Hf2NbCN2 (I4/mmm)

This crystal was derived from Hf2ZrCN2 (I4/mmm; itself made from HfN by substitution) by replacing Zr by Nb.

The geometry is from r2SCAN (our DFT code, 500 eV cutoff) under symmetry constraints. Values from PBEsol (our DFT code) follow a separate relaxation.

Computing times, on virtual CPUs of a shared AMD EPYC server
Method | k-points | One run
r2SCAN (our DFT code) | 11×11×11 | 52 s on 1 CPU
PBEsol (our DFT code) | 11×11×11 | 33 s on 1 CPU
r2SCAN-L (VASP) | 11×11×11 | not given
SCAN (VASP) | 11×11×11 | not given
HSE06 (our DFT code) | 9×9×9 | 57 s on 6 CPUs
PBEsol+DMFT (w2dynamics) | 14×14×14 | not given
One run is the wall time to compute the 6-atom cell from scratch, at fixed geometry with those k-points, plus any analysis of its bands, orbitals and charges, which differs between methods. DMFT's k-points and times are for primitive cells, which can have fewer atoms, and one run covers its bands and all the iterations of its loop.

The formation energy's elemental references include diamond-cubic C. The plasma energy is the unscreened one, from the bands' slopes on the Fermi surface, which was sampled on a fine grid of its own, and not on the k-mesh. It is not the plasmon's energy, which is shifted by transitions between bands. Among metals that have been measured, Drude fits to optical data mostly come within 10% of such values for simple and noble metals. They are up to about 40% lower for transition metals and their compounds, and lower still for strongly correlated ones. The mean over directions is a root mean square, and can be far from the value in any one direction: here the values in the basal plane and along c differ by a factor of up to 2.6. Spin-orbit coupling can matter with Hf: in tests on metals with 5d elements, it lowered the plasma energy by 5% typically and 17% at most. The resistivity is only the part that phonons cause in a perfect, ordered crystal, by the Boltzmann equation with harmonic phonons and no thermal expansion. In tests, half of 74 compounds measured 1.1 to 2 times r2SCAN's value, or 1.2 to 2.1 times PBEsol's, in part from their defects. A quarter measured more, carbides often several times as much, and a few about a third less than was computed. Spin-orbit coupling is left out, and can matter with Hf: in tests with Ta, W, Re, Ir and Pt, leaving it out put the resistivity 4 to 36% low. The mean over directions is the inverse of the mean conductivity, and is near a polycrystal's value.

The crystal is tetragonal (I4/mmm). Its primitive cell in POSCAR format:
Hf2NbCN2
1.0
0 -3.1774 0
-3.1774 0 0
1.5887 -1.5887 -6.8687
C N Nb Hf
1 2 1 2
Direct
0.5 0.5 0
0.8297 0.1703 0.3407
0.1703 0.8297 0.6593
0 0 0
0.3394 0.6606 0.3212
0.6606 0.3394 0.6788

Formation energy (eV/atom): r2SCAN gives −1.513, PBEsol gives −1.471
Volume per atom (Å³): r2SCAN gives 11.56, PBEsol gives 11.34
Resistivity from phonons at 300 K (mean over directions), in μΩ cm: r2SCAN gives 23.3, PBEsol gives 16.8
Drude plasma energy (mean over directions), in eV: r2SCAN gives 6.87, PBEsol gives 6.87

It has no band gap in r2SCAN, and the states at the Fermi level are mainly Nb d and Hf d. It has none in HSE06 either. Dynamical mean-field theory (PBEsol+DMFT in w2dynamics; U = 3.1 eV and J = 0.48 eV on Nb d; a static U of 6 eV on N p) describes the paramagnet at 600 K. Such results depend on U and J, and some true Mott insulators stay metals. The paramagnet is a Fermi liquid. It has a mass enhancement of 1.0 and no large unscreened d moment.

At 0 K, r2SCAN finds no imaginary vibration in a supercell of 384 atoms.